Relaxed structures: InGaAs2

In InGaAs2, one Ga atom in 7 was replaced by B, Si or Tl. All runs used one cell of 28 atoms, in which the atoms and the lattice relaxed.

InGaAs2 (R-3m), relaxed in PBEsol:
{"group": "R-3m", "cell": {"a": 3.892, "c": 18.813}, "sites": [["As", "6c", 0, 0, 0.242], ["Ga", "3b", 0, 0, 0.5], ["In", "3a", 0, 0, 0]]}

InGaAs2 (R-3m), relaxed in r2SCAN:
{"group": "R-3m", "cell": {"a": 3.904, "c": 18.981}, "sites": [["As", "6c", 0, 0, 0.2428], ["Ga", "3b", 0, 0, 0.5], ["In", "3a", 0, 0, 0]]}

B substituting for Ga in InGaAs2 (R-3m), 1 in 7, relaxed in PBEsol:
28
Lattice="5.7398 -1.2753 -6.3304 3.8713 4.7067 6.4362 1.9533 -5.5998 6.2344" pbc="T T T"
As 5.771 -0.079 -2.938
In 3.922 -0.23 -0.231
In 0.099 -0.063 -0.028
In 5.962 -3.68 0.064
In 7.713 0.123 0.13
As 3.995 -2.387 1.546
As 5.845 -5.937 1.708
As 5.553 1.02 1.703
As 1.977 1.029 1.842
As 7.676 -2.353 1.94
As 9.64 1.196 1.877
Ga 3.984 -4.65 3.046
Ga 2.241 -1.291 2.993
Ga 7.457 2.02 3.057
Ga 5.66 -1.071 3.218
Ga 9.701 -0.988 3.276
Ga 3.671 2.33 3.335
B 7.65 -3.66 3.56
As 5.801 -3.402 4.541
As 2.085 -3.342 4.563
As 9.45 -3.286 4.6
As 5.749 3.384 4.642
As 3.73 0.03 4.762
As 7.776 0.074 4.754
In 7.556 -2.209 6.405
In 5.775 1.191 6.411
In 3.808 -2.15 6.516
As 5.813 -1.003 8.164

Si substituting for Ga in InGaAs2 (R-3m), 1 in 7, relaxed in PBEsol:
{"group": "R-3", "cell": {"a": 10.27, "c": 18.82}, "sites": [["As", "6c", 0, 0, 0.2409], ["As", "18f", 0.047, 0.2295, 0.427], ["As", "18f", 0.0516, 0.2412, 0.9095], ["Ga", "18f", 0.0494, 0.2392, 0.166], ["In", "3a", 0, 0, 0], ["In", "18f", 0.0456, 0.2376, 0.6671], ["Si", "3b", 0, 0, 0.5]]}

Si substituting for Ga in InGaAs2 (R-3m), 1 in 7, relaxed in r2SCAN:
{"group": "R-3", "cell": {"a": 10.298, "c": 19.025}, "sites": [["As", "6c", 0, 0, 0.2411], ["As", "18f", 0.048, 0.2294, 0.4267], ["As", "18f", 0.053, 0.2417, 0.9105], ["Ga", "18f", 0.0489, 0.2389, 0.1667], ["In", "3a", 0, 0, 0], ["In", "18f", 0.0465, 0.2376, 0.6667], ["Si", "3b", 0, 0, 0.5]]}

Tl substituting for Ga in InGaAs2 (R-3m), 1 in 7, relaxed in PBEsol (doubtful):
{"group": "R-3", "cell": {"a": 10.38, "c": 18.891}, "sites": [["As", "6c", 0, 0, 0.2561], ["As", "18f", 0.0411, 0.808, 0.4078], ["As", "18f", 0.0531, 0.7945, 0.9205], ["Ga", "18f", 0.0412, 0.8071, 0.6669], ["In", "3b", 0, 0, 0.5], ["In", "18f", 0.0561, 0.8188, 0.164], ["Tl", "3a", 0, 0, 0]]}

Tl substituting for Ga in InGaAs2 (R-3m), 1 in 7, relaxed in r2SCAN:
{"group": "R-3", "cell": {"a": 10.401, "c": 19.151}, "sites": [["As", "6c", 0, 0, 0.2553], ["As", "18f", 0.0402, 0.8076, 0.4075], ["As", "18f", 0.0501, 0.7942, 0.9192], ["Ga", "18f", 0.0413, 0.8077, 0.6666], ["In", "3b", 0, 0, 0.5], ["In", "18f", 0.0546, 0.8171, 0.1645], ["Tl", "3a", 0, 0, 0]]}
